Relaxed structures: CsScCl4

In CsScCl4, every Sc atom was replaced by In or Lu. Each began in the structure of CsScCl4, and the atoms and the lattice relaxed within its symmetry.

CsScCl4 (P42/nmc), unstable to distortion according to a learned potential, relaxed in PBEsol (GPAW):
{"group": "P4_2/nmc", "origin": 2, "cell": {"a": 7.112, "c": 8.778}, "sites": [["Cl", "8g", 0.0118, 0.25, 0.092], ["Cs", "2a", 0.25, 0.75, 0.25], ["Sc", "2b", 0.25, 0.75, 0.75]]}

CsInCl4 (P42/nmc), unstable to distortion according to a learned potential, relaxed in PBEsol (GPAW):
{"group": "P4_2/nmc", "origin": 2, "cell": {"a": 7.159, "c": 8.722}, "sites": [["Cl", "8g", 0.0176, 0.25, 0.091], ["Cs", "2a", 0.25, 0.75, 0.25], ["In", "2b", 0.25, 0.75, 0.75]]}

CsLuCl4 (P42/nmc), unstable to distortion according to a learned potential, relaxed in PBEsol (GPAW):
{"group": "P4_2/nmc", "origin": 2, "cell": {"a": 7.282, "c": 8.828}, "sites": [["Cl", "8g", 0.0152, 0.25, 0.084], ["Cs", "2a", 0.25, 0.75, 0.25], ["Lu", "2b", 0.25, 0.75, 0.75]]}

CsInCl4 (P42/nmc), held on the lattice of CsScCl4, relaxed in PBEsol (GPAW):
{"group": "P4_2/nmc", "origin": 2, "cell": {"a": 7.112, "c": 8.777}, "sites": [["Cl", "8g", 0.0183, 0.25, 0.0912], ["Cs", "2a", 0.25, 0.75, 0.25], ["In", "2b", 0.25, 0.75, 0.75]]}
